Relaxed structures: TaTiNb4Si4

Biaxial strain was applied to TaTiNb4Si4 in the (001) plane. Positive strain is tensile. The atoms and the rest of the lattice relaxed, so that the only stress is the imposed one.

TaTiNb4Si4 (P4/m), relaxed in SOGGA (VASP):
{"group": "P4/m", "cell": {"a": 6.648, "c": 3.456}, "sites": [["Nb", "4k", 0.1706, 0.6729, 0.5], ["Si", "4j", 0.1305, 0.3751, 0], ["Ta", "1a", 0, 0, 0], ["Ti", "1c", 0.5, 0.5, 0]]}

TaTiNb4Si4 (P4/m), relaxed in HSE03 (our DFT code):
{"group": "P4/m", "cell": {"a": 6.665, "c": 3.494}, "sites": [["Nb", "4k", 0.1718, 0.6733, 0.5], ["Si", "4j", 0.1303, 0.375, 0], ["Ta", "1a", 0, 0, 0], ["Ti", "1c", 0.5, 0.5, 0]]}

TaTiNb4Si4 (P4/m), -0.5% biaxial strain in the (001) plane, relaxed in r2SCAN (our DFT code):
{"group": "P4/m", "cell": {"a": 6.653, "c": 3.515}, "sites": [["Nb", "4k", 0.1716, 0.6736, 0.5], ["Si", "4j", 0.13, 0.3751, 0], ["Ta", "1a", 0, 0, 0], ["Ti", "1c", 0.5, 0.5, 0]]}

TaTiNb4Si4 (P4/m), -0.5% biaxial strain in the (001) plane, relaxed in PBEsol (our DFT code):
{"group": "P4/m", "cell": {"a": 6.628, "c": 3.486}, "sites": [["Nb", "4k", 0.171, 0.6732, 0.5], ["Si", "4j", 0.1308, 0.3749, 0], ["Ta", "1a", 0, 0, 0], ["Ti", "1c", 0.5, 0.5, 0]]}

TaTiNb4Si4 (P4/m), -0.5% biaxial strain in the (001) plane, relaxed in SOGGA (VASP):
{"group": "P4/m", "cell": {"a": 6.615, "c": 3.471}, "sites": [["Nb", "4k", 0.1709, 0.673, 0.5], ["Si", "4j", 0.1307, 0.3751, 0], ["Ta", "1a", 0, 0, 0], ["Ti", "1c", 0.5, 0.5, 0]]}

TaTiNb4Si4 (P4/m), -0.5% biaxial strain in the (001) plane, relaxed in HSE03 (our DFT code):
{"group": "P4/m", "cell": {"a": 6.632, "c": 3.507}, "sites": [["Nb", "4k", 0.172, 0.6734, 0.5], ["Si", "4j", 0.1304, 0.375, 0], ["Ta", "1a", 0, 0, 0], ["Ti", "1c", 0.5, 0.5, 0]]}

TaTiNb4Si4 (P4/m), -0.5% biaxial strain in the (001) plane, relaxed in HSE06 (our DFT code):
{"group": "P4/m", "cell": {"a": 6.626, "c": 3.506}, "sites": [["Nb", "4k", 0.1721, 0.6734, 0.5], ["Si", "4j", 0.1305, 0.375, 0], ["Ta", "1a", 0, 0, 0], ["Ti", "1c", 0.5, 0.5, 0]]}

TaTiNb4Si4 (P4/m), +0.5% biaxial strain in the (001) plane, relaxed in r2SCAN (our DFT code):
{"group": "P4/m", "cell": {"a": 6.719, "c": 3.487}, "sites": [["Nb", "4k", 0.1711, 0.6735, 0.5], ["Si", "4j", 0.1296, 0.3752, 0], ["Ta", "1a", 0, 0, 0], ["Ti", "1c", 0.5, 0.5, 0]]}

TaTiNb4Si4 (P4/m), +0.5% biaxial strain in the (001) plane, relaxed in PBEsol (our DFT code):
{"group": "P4/m", "cell": {"a": 6.694, "c": 3.457}, "sites": [["Nb", "4k", 0.1705, 0.6729, 0.5], ["Si", "4j", 0.1305, 0.3749, 0], ["Ta", "1a", 0, 0, 0], ["Ti", "1c", 0.5, 0.5, 0]]}

TaTiNb4Si4 (P4/m), +0.5% biaxial strain in the (001) plane, relaxed in SOGGA (VASP):
{"group": "P4/m", "cell": {"a": 6.682, "c": 3.442}, "sites": [["Nb", "4k", 0.1704, 0.6728, 0.5], ["Si", "4j", 0.1304, 0.375, 0], ["Ta", "1a", 0, 0, 0], ["Ti", "1c", 0.5, 0.5, 0]]}

TaTiNb4Si4 (P4/m), +0.5% biaxial strain in the (001) plane, relaxed in HSE03 (our DFT code):
{"group": "P4/m", "cell": {"a": 6.699, "c": 3.481}, "sites": [["Nb", "4k", 0.1716, 0.6732, 0.5], ["Si", "4j", 0.1301, 0.375, 0], ["Ta", "1a", 0, 0, 0], ["Ti", "1c", 0.5, 0.5, 0]]}

TaTiNb4Si4 (P4/m), +0.5% biaxial strain in the (001) plane, relaxed in HSE06 (our DFT code):
{"group": "P4/m", "cell": {"a": 6.693, "c": 3.48}, "sites": [["Nb", "4k", 0.1718, 0.6733, 0.5], ["Si", "4j", 0.1301, 0.375, 0], ["Ta", "1a", 0, 0, 0], ["Ti", "1c", 0.5, 0.5, 0]]}

TaTiNb4Si4 (P4/m), +1% biaxial strain in the (001) plane, relaxed in r2SCAN (our DFT code):
{"group": "P4/m", "cell": {"a": 6.753, "c": 3.474}, "sites": [["Nb", "4k", 0.1709, 0.6734, 0.5], ["Si", "4j", 0.1295, 0.3752, 0], ["Ta", "1a", 0, 0, 0], ["Ti", "1c", 0.5, 0.5, 0]]}

TaTiNb4Si4 (P4/m), +1% biaxial strain in the (001) plane, relaxed in PBEsol (our DFT code):
{"group": "P4/m", "cell": {"a": 6.728, "c": 3.442}, "sites": [["Nb", "4k", 0.1702, 0.6728, 0.5], ["Si", "4j", 0.1304, 0.3749, 0], ["Ta", "1a", 0, 0, 0], ["Ti", "1c", 0.5, 0.5, 0]]}

TaTiNb4Si4 (P4/m), +1% biaxial strain in the (001) plane, relaxed in SOGGA (VASP):
{"group": "P4/m", "cell": {"a": 6.715, "c": 3.428}, "sites": [["Nb", "4k", 0.1701, 0.6727, 0.5], ["Si", "4j", 0.1302, 0.375, 0], ["Ta", "1a", 0, 0, 0], ["Ti", "1c", 0.5, 0.5, 0]]}

TaTiNb4Si4 (P4/m), +1% biaxial strain in the (001) plane, relaxed in HSE03 (our DFT code):
{"group": "P4/m", "cell": {"a": 6.732, "c": 3.467}, "sites": [["Nb", "4k", 0.1714, 0.6731, 0.5], ["Si", "4j", 0.1299, 0.375, 0], ["Ta", "1a", 0, 0, 0], ["Ti", "1c", 0.5, 0.5, 0]]}

TaTiNb4Si4 (P4/m), +1% biaxial strain in the (001) plane, relaxed in HSE06 (our DFT code):
{"group": "P4/m", "cell": {"a": 6.726, "c": 3.467}, "sites": [["Nb", "4k", 0.1716, 0.6732, 0.5], ["Si", "4j", 0.13, 0.375, 0], ["Ta", "1a", 0, 0, 0], ["Ti", "1c", 0.5, 0.5, 0]]}

TaTiNb4Si4 (P4/m), +1% biaxial strain in the (001) plane, other dimensions held, relaxed in r2SCAN (our DFT code):
{"group": "P4/m", "cell": {"a": 6.753, "c": 3.501}, "sites": [["Nb", "4k", 0.1709, 0.6735, 0.5], ["Si", "4j", 0.1296, 0.3751, 0], ["Ta", "1a", 0, 0, 0], ["Ti", "1c", 0.5, 0.5, 0]]}

TaTiNb4Si4 (P4/m), +1% biaxial strain in the (001) plane, other dimensions held, relaxed in PBEsol (our DFT code):
{"group": "P4/m", "cell": {"a": 6.728, "c": 3.471}, "sites": [["Nb", "4k", 0.1702, 0.6729, 0.5], ["Si", "4j", 0.1305, 0.3747, 0], ["Ta", "1a", 0, 0, 0], ["Ti", "1c", 0.5, 0.5, 0]]}

TaTiNb4Si4 (P4/m), +1% biaxial strain in the (001) plane, other dimensions held, relaxed in SOGGA (VASP):
{"group": "P4/m", "cell": {"a": 6.715, "c": 3.456}, "sites": [["Nb", "4k", 0.1701, 0.6728, 0.5], ["Si", "4j", 0.1304, 0.3749, 0], ["Ta", "1a", 0, 0, 0], ["Ti", "1c", 0.5, 0.5, 0]]}

TaTiNb4Si4 (P4/m), +1% biaxial strain in the (001) plane, other dimensions held, relaxed in HSE03 (our DFT code):
{"group": "P4/m", "cell": {"a": 6.732, "c": 3.494}, "sites": [["Nb", "4k", 0.1714, 0.6733, 0.5], ["Si", "4j", 0.1301, 0.3748, 0], ["Ta", "1a", 0, 0, 0], ["Ti", "1c", 0.5, 0.5, 0]]}

TaTiNb4Si4 (P4/m), +1% biaxial strain in the (001) plane, other dimensions held, relaxed in HSE06 (our DFT code):
{"group": "P4/m", "cell": {"a": 6.726, "c": 3.493}, "sites": [["Nb", "4k", 0.1716, 0.6733, 0.5], ["Si", "4j", 0.1301, 0.3748, 0], ["Ta", "1a", 0, 0, 0], ["Ti", "1c", 0.5, 0.5, 0]]}
